Relaxed structures: Sr2HfRuO6

In Sr2HfRuO6, every Hf atom was replaced by Ti, Zr or Sn. Each began in the structure of Sr2HfRuO6, and the atoms and the lattice relaxed within its symmetry.

Sr2ZrRuO6 (P4/mmm), spin-polarized, unstable to distortion according to a learned potential, relaxed in PBE (GPAW) (doubtful):
{"group": "P4/mmm", "cell": {"a": 5.733, "c": 4.069}, "sites": [["O", "1b", 0, 0, 0.5], ["O", "1d", 0.5, 0.5, 0.5], ["O", "4j", 0.2551, 0.2551, 0], ["Ru", "1c", 0.5, 0.5, 0], ["Sr", "2e", 0, 0.5, 0.5], ["Zr", "1a", 0, 0, 0]]}

Sr2SnRuO6 (P4/mmm), spin-polarized, unstable to distortion according to a learned potential, relaxed in PBE (GPAW) (doubtful):
{"group": "P4/mmm", "cell": {"a": 5.731, "c": 4.006}, "sites": [["O", "1b", 0, 0, 0.5], ["O", "1d", 0.5, 0.5, 0.5], ["O", "4j", 0.253, 0.253, 0], ["Ru", "1c", 0.5, 0.5, 0], ["Sn", "1a", 0, 0, 0], ["Sr", "2e", 0, 0.5, 0.5]]}
